Relaxed structures: InGaPSb

In InGaPSb, every P atom was replaced by N or As. Each began in the structure of InGaPSb, and the atoms and the lattice relaxed within its symmetry.

InGaPSb (Pmm2), relaxed in PBEsol+D3(BJ) (VASP):
{"group": "Pmm2", "cell": {"a": 4.138, "b": 4.208, "c": 5.973}, "sites": [["Ga", "1a", 0, 0, 0.0244], ["In", "1d", 0.5, 0.5, 0.4717], ["P", "1c", 0.5, 0, 0.2328], ["Sb", "1b", 0, 0.5, 0.7711]]}

InGaNSb (Pmm2), unstable to distortion according to a learned potential, relaxed in r2SCAN (VASP):
{"group": "Pmm2", "cell": {"a": 3.306, "b": 4.221, "c": 6.029}, "sites": [["Ga", "1a", 0, 0, 0.0675], ["In", "1d", 0.5, 0.5, 0.3889], ["N", "1c", 0.5, 0, 0.2443], ["Sb", "1b", 0, 0.5, 0.7992]]}

InGaNSb (Pmm2), unstable to distortion according to a learned potential, relaxed in PBEsol+D3(BJ) (VASP):
{"group": "Pmm2", "cell": {"a": 3.252, "b": 4.198, "c": 5.882}, "sites": [["Ga", "1a", 0, 0, 0.0672], ["In", "1d", 0.5, 0.5, 0.3853], ["N", "1c", 0.5, 0, 0.2485], ["Sb", "1b", 0, 0.5, 0.7991]]}

InGaAsSb (Pmm2), held on the lattice of InGaPSb, relaxed in r2SCAN (VASP):
{"group": "Pmm2", "cell": {"a": 4.206, "b": 4.267, "c": 6.055}, "sites": [["As", "1c", 0.5, 0, 0.2327], ["Ga", "1a", 0, 0, 0.0157], ["In", "1d", 0.5, 0.5, 0.4808], ["Sb", "1b", 0, 0.5, 0.7708]]}
